Relaxed structures: Ir2Se3

The amount of Co in Ir2Se3 was varied, by putting it in place of one Ir atom in cells of 40 and 20 atoms. In each cell the atoms and the lattice relaxed.

Ir2Se3 (Pbcn), relaxed in PBE (CP2K):
{"group": "Pbcn", "cell": {"a": 9.024, "b": 6.404, "c": 6.539}, "sites": [["Ir", "8d", 0.108, 0.2511, 0.0312], ["Se", "4c", 0, 0.0439, 0.75], ["Se", "8d", 0.15, 0.3901, 0.3926]]}

Co substituting for Ir in Ir2Se3 (Pbcn), 6.25% Co, relaxed in r2SCAN (VASP):
40
Lattice="0.0032 6.3344 6.4737 0.0063 -6.333 6.4723 8.9518 -6.3359 0.0059" pbc="T T T"
Se 8.947 -6.617 1.622
Se 4.479 -3.455 1.626
Se 3.134 -0.698 2.539
Ir 7.984 -4.74 3.041
Ir 5.439 -1.578 3.055
Ir 3.508 -4.758 3.442
Ir 0.974 -1.585 3.44
Se 7.609 -8.801 3.937
Se 5.818 -5.635 3.936
Se 7.61 -2.47 3.94
Se 4.45 -2.854 4.903
Se 0.004 0.286 4.853
Se 3.136 -5.641 5.778
Se 1.39 -2.446 5.787
Se 3.145 0.642 5.801
Se 1.354 3.861 5.775
Ir 7.994 -7.923 6.275
Ir 5.433 -4.748 6.285
Ir 7.988 -1.595 6.273
Ir 5.445 1.555 6.277
Ir 3.517 -7.912 6.678
Ir 0.981 -4.735 6.676
Co 3.541 -1.563 6.685
Ir 0.978 1.58 6.678
Se 5.799 -0.731 7.137
Se 7.615 -10.199 7.171
Se 5.827 -7.031 7.177
Se 7.609 -3.864 7.176
Se 8.957 -6.619 8.097
Se 4.443 -3.429 8.088
Se 1.353 -3.866 9.015
Se 3.147 -0.692 8.968
Se 1.351 2.472 9.015
Ir 7.991 -4.741 9.514
Ir 5.436 -1.574 9.487
Ir 3.521 -4.764 9.921
Ir 0.986 -1.589 9.903
Se 5.829 -5.637 10.411
Se 4.487 -2.886 11.33
Se 0.016 0.288 11.327

Co substituting for Ir in Ir2Se3 (Pbcn), 6.25% Co, relaxed in PBEsol (VASP):
40
Lattice="0.0023 6.3105 6.4112 0.0071 -6.3102 6.4108 8.8797 -6.3137 0.0063" pbc="T T T"
Se 8.874 -6.583 1.608
Se 4.443 -3.433 1.612
Se 3.112 -0.697 2.517
Ir 7.908 -4.721 3.018
Ir 5.405 -1.574 3.034
Ir 3.468 -4.744 3.405
Ir 0.979 -1.582 3.404
Se 7.551 -8.768 3.9
Se 5.768 -5.614 3.897
Se 7.55 -2.46 3.9
Se 0.007 0.275 4.807
Se 4.409 -2.852 4.865
Se 3.115 -5.62 5.725
Se 1.395 -2.429 5.741
Se 3.122 0.628 5.748
Se 1.34 3.849 5.722
Ir 7.924 -7.896 6.222
Ir 5.401 -4.734 6.231
Ir 7.908 -1.592 6.219
Ir 5.411 1.546 6.222
Ir 3.479 -7.883 6.609
Ir 0.987 -4.713 6.607
Co 3.494 -1.561 6.61
Ir 0.985 1.577 6.608
Se 7.559 -10.164 7.101
Se 5.78 -7.009 7.107
Se 7.548 -3.853 7.105
Se 5.739 -0.737 7.062
Se 4.396 -3.397 8.002
Se 0.007 -0.269 8.015
Se 1.342 -3.854 8.933
Se 3.124 -0.694 8.871
Se 1.338 2.461 8.932
Ir 7.916 -4.721 9.429
Ir 5.403 -1.569 9.401
Ir 3.481 -4.749 9.82
Ir 0.992 -1.585 9.802
Se 5.778 -5.616 10.308
Se 4.451 -2.891 11.221
Se 0.016 0.277 11.219

Co substituting for Ir in Ir2Se3 (Pbcn), 6.25% Co, relaxed in PBE (CP2K):
40
Lattice="0.0018 6.3956 6.5111 0.0078 -6.3951 6.5105 9.0209 -6.3996 0.0063" pbc="T T T"
Se 9.016 -6.679 1.633
Se 4.514 -3.485 1.636
Se 3.159 -0.706 2.559
Ir 8.043 -4.785 3.059
Ir 5.483 -1.595 3.074
Ir 3.534 -4.807 3.463
Ir 0.985 -1.605 3.46
Se 7.668 -8.888 3.956
Se 5.864 -5.69 3.955
Se 7.667 -2.495 3.958
Se 4.484 -2.889 4.934
Se 0.006 0.285 4.882
Se 3.162 -5.696 5.817
Se 1.404 -2.469 5.825
Se 3.167 0.648 5.839
Se 1.363 3.9 5.814
Ir 8.056 -8.004 6.312
Ir 5.48 -4.799 6.322
Ir 8.044 -1.613 6.311
Ir 5.489 1.567 6.314
Ir 3.543 -7.988 6.717
Ir 0.993 -4.78 6.714
Co 3.557 -1.579 6.72
Ir 0.989 1.598 6.717
Se 7.677 -10.302 7.209
Se 5.873 -7.103 7.215
Se 7.666 -3.905 7.213
Se 5.841 -0.742 7.174
Se 9.026 -6.681 8.146
Se 4.475 -3.458 8.133
Se 3.171 -0.702 9.023
Se 1.366 -3.905 9.074
Se 1.361 2.494 9.073
Ir 5.481 -1.591 9.543
Ir 8.05 -4.786 9.571
Ir 3.547 -4.812 9.979
Ir 0.998 -1.608 9.961
Se 5.873 -5.693 10.468
Se 4.521 -2.921 11.396
Se 0.016 0.287 11.392

Co substituting for Ir in Ir2Se3 (Pbcn), 12.5% Co, relaxed in r2SCAN (VASP):
20
Lattice="-0.0032 6.3192 0.0016 0.0079 0.0015 6.4566 8.9267 -0.0045 0.011" pbc="T T T"
Ir 0.98 1.581 0.206
Co 3.524 4.751 0.214
Se 7.583 2.462 0.7
Se 5.777 5.588 0.667
Se 4.426 2.897 1.617
Se 8.918 6.037 1.626
Se 1.345 2.465 2.542
Se 3.132 5.628 2.49
Ir 7.962 1.589 3.041
Ir 5.411 4.743 3.028
Ir 3.502 1.57 3.442
Ir 0.982 4.742 3.423
Se 5.804 0.696 3.927
Se 7.586 3.856 3.931
Se 0.015 0.288 4.84
Se 4.439 3.465 4.894
Se 3.138 0.634 5.791
Se 1.398 3.875 5.775
Ir 5.418 1.564 6.275
Ir 7.973 4.733 6.262

Co substituting for Ir in Ir2Se3 (Pbcn), 12.5% Co, relaxed in PBEsol (VASP):
20
Lattice="-0.0042 6.2921 0.002 0.0093 0.002 6.3958 8.8478 -0.0059 0.013" pbc="T T T"
Ir 0.987 1.579 0.2
Co 3.479 4.724 0.205
Se 7.518 2.45 0.694
Se 5.714 5.555 0.657
Se 4.377 2.904 1.597
Se 8.839 6.022 1.614
Se 1.331 2.454 2.522
Se 3.108 5.601 2.455
Ir 7.882 1.583 3.02
Ir 5.372 4.721 3.009
Ir 3.458 1.561 3.406
Ir 0.988 4.722 3.388
Se 5.749 0.693 3.89
Se 7.522 3.841 3.897
Se 0.018 0.278 4.796
Se 4.395 3.441 4.857
Se 3.117 0.618 5.74
Se 1.402 3.867 5.729
Ir 5.38 1.556 6.222
Ir 7.895 4.711 6.211

Co substituting for Ir in Ir2Se3 (Pbcn), 12.5% Co, relaxed in PBE (CP2K):
20
Lattice="-0.0038 6.381 0.0012 0.0097 0.0012 6.4958 8.9941 -0.0053 0.0135" pbc="T T T"
Ir 0.991 1.6 0.205
Co 3.545 4.799 0.214
Se 7.641 2.484 0.701
Se 5.819 5.64 0.668
Se 4.458 2.933 1.627
Se 8.986 6.099 1.637
Se 3.158 5.681 2.51
Se 1.355 2.486 2.562
Ir 8.02 1.605 3.062
Ir 5.455 4.788 3.051
Ir 0.993 4.785 3.443
Ir 3.526 1.583 3.464
Se 5.847 0.703 3.947
Se 7.644 3.893 3.953
Se 0.016 0.286 4.869
Se 4.473 3.493 4.927
Se 3.165 0.641 5.832
Se 1.412 3.915 5.814
Ir 5.464 1.578 6.315
Ir 8.032 4.775 6.302
